Relaxed structures: LiSb

In LiSb, one Li atom in 16 was replaced by Ga or Au. All runs used one cell of 32 atoms, in which the atoms and the lattice relaxed.

LiSb (P4/mmm), relaxed in r2SCAN (VASP):
{"group": "P4/mmm", "cell": {"a": 3.173, "c": 4.259}, "sites": [["Li", "1d", 0.5, 0.5, 0.5], ["Sb", "1a", 0, 0, 0]]}

LiSb (P4/mmm), relaxed in PBEsol (VASP):
{"group": "P4/mmm", "cell": {"a": 3.153, "c": 4.21}, "sites": [["Li", "1d", 0.5, 0.5, 0.5], ["Sb", "1a", 0, 0, 0]]}

LiSb (P4/mmm), relaxed in SCAN (VASP):
{"group": "P4/mmm", "cell": {"a": 3.163, "c": 4.253}, "sites": [["Li", "1d", 0.5, 0.5, 0.5], ["Sb", "1a", 0, 0, 0]]}

LiSb (P4/mmm), relaxed in rev-vdW-DF2 (CP2K):
{"group": "P4/mmm", "cell": {"a": 3.227, "c": 4.257}, "sites": [["Li", "1d", 0.5, 0.5, 0.5], ["Sb", "1a", 0, 0, 0]]}

Ga substituting for Li in LiSb (P4/mmm), 1 in 16, relaxed in r2SCAN (VASP):
{"group": "I4/mmm", "cell": {"a": 8.994, "c": 17.195}, "sites": [["Ga", "2b", 0, 0, 0.5], ["Li", "2a", 0, 0, 0], ["Li", "4c", 0, 0.5, 0], ["Li", "4d", 0, 0.5, 0.25], ["Li", "4e", 0, 0, 0.2524], ["Li", "8f", 0.25, 0.25, 0.25], ["Li", "8h", 0.2484, 0.2484, 0.5], ["Sb", "16n", 0, 0.2533, 0.1267], ["Sb", "16n", 0, 0.2561, 0.3748]]}

Ga substituting for Li in LiSb (P4/mmm), 1 in 16, relaxed in PBEsol (VASP):
{"group": "I4/mmm", "cell": {"a": 8.948, "c": 16.906}, "sites": [["Ga", "2b", 0, 0, 0.5], ["Li", "2a", 0, 0, 0], ["Li", "4c", 0, 0.5, 0], ["Li", "4d", 0, 0.5, 0.25], ["Li", "4e", 0, 0, 0.2515], ["Li", "8f", 0.25, 0.25, 0.25], ["Li", "8h", 0.2499, 0.2499, 0.5], ["Sb", "16n", 0, 0.2525, 0.1269], ["Sb", "16n", 0, 0.2546, 0.375]]}

Ga substituting for Li in LiSb (P4/mmm), 1 in 16, relaxed in SCAN (VASP):
{"group": "I4/mmm", "cell": {"a": 8.967, "c": 17.098}, "sites": [["Ga", "2b", 0, 0, 0.5], ["Li", "2a", 0, 0, 0], ["Li", "4c", 0, 0.5, 0], ["Li", "4d", 0, 0.5, 0.25], ["Li", "4e", 0, 0, 0.2513], ["Li", "8f", 0.25, 0.25, 0.25], ["Li", "8h", 0.2485, 0.2485, 0.5], ["Sb", "16n", 0, 0.2519, 0.1268], ["Sb", "16n", 0, 0.2539, 0.3752]]}

Ga substituting for Li in LiSb (P4/mmm), 1 in 16, relaxed in rev-vdW-DF2 (CP2K):
{"group": "I4/mmm", "cell": {"a": 9.166, "c": 17.114}, "sites": [["Ga", "2b", 0, 0, 0.5], ["Li", "2a", 0, 0, 0], ["Li", "4c", 0, 0.5, 0], ["Li", "4d", 0, 0.5, 0.25], ["Li", "4e", 0, 0, 0.2512], ["Li", "8f", 0.25, 0.25, 0.25], ["Li", "8h", 0.2498, 0.2498, 0.5], ["Sb", "16n", 0, 0.2535, 0.1268], ["Sb", "16n", 0, 0.2562, 0.3742]]}

Au substituting for Li in LiSb (P4/mmm), 1 in 16, relaxed in r2SCAN (VASP):
{"group": "I4/mmm", "cell": {"a": 8.997, "c": 17.029}, "sites": [["Au", "2b", 0, 0, 0.5], ["Li", "2a", 0, 0, 0], ["Li", "4c", 0, 0.5, 0], ["Li", "4d", 0, 0.5, 0.25], ["Li", "4e", 0, 0, 0.2537], ["Li", "8f", 0.25, 0.25, 0.25], ["Li", "8h", 0.2437, 0.2437, 0.5], ["Sb", "16n", 0, 0.25, 0.1265], ["Sb", "16n", 0, 0.2507, 0.3762]]}

Au substituting for Li in LiSb (P4/mmm), 1 in 16, relaxed in PBEsol (VASP):
{"group": "I4/mmm", "cell": {"a": 8.95, "c": 16.77}, "sites": [["Au", "2b", 0, 0, 0.5], ["Li", "2a", 0, 0, 0], ["Li", "4c", 0, 0.5, 0], ["Li", "4d", 0, 0.5, 0.25], ["Li", "4e", 0, 0, 0.2522], ["Li", "8f", 0.25, 0.25, 0.25], ["Li", "8h", 0.2458, 0.2458, 0.5], ["Sb", "16n", 0, 0.2501, 0.3766], ["Sb", "16n", 0, 0.2508, 0.1266]]}

Au substituting for Li in LiSb (P4/mmm), 1 in 16, relaxed in SCAN (VASP):
{"group": "I4/mmm", "cell": {"a": 8.963, "c": 16.977}, "sites": [["Au", "2b", 0, 0, 0.5], ["Li", "2a", 0, 0, 0], ["Li", "4c", 0, 0.5, 0], ["Li", "4d", 0, 0.5, 0.25], ["Li", "4e", 0, 0, 0.2524], ["Li", "8f", 0.25, 0.25, 0.25], ["Li", "8h", 0.2441, 0.2441, 0.5], ["Sb", "16n", 0, 0.25, 0.3768], ["Sb", "16n", 0, 0.2506, 0.1266]]}

Au substituting for Li in LiSb (P4/mmm), 1 in 16, relaxed in rev-vdW-DF2 (CP2K):
{"group": "I4/mmm", "cell": {"a": 9.232, "c": 16.674}, "sites": [["Au", "2b", 0, 0, 0.5], ["Li", "2a", 0, 0, 0], ["Li", "4c", 0, 0.5, 0], ["Li", "4d", 0, 0.5, 0.25], ["Li", "4e", 0, 0, 0.2517], ["Li", "8f", 0.25, 0.25, 0.25], ["Li", "8h", 0.2485, 0.2485, 0.5], ["Sb", "16n", 0, 0.2501, 0.3771], ["Sb", "16n", 0, 0.2514, 0.1275]]}
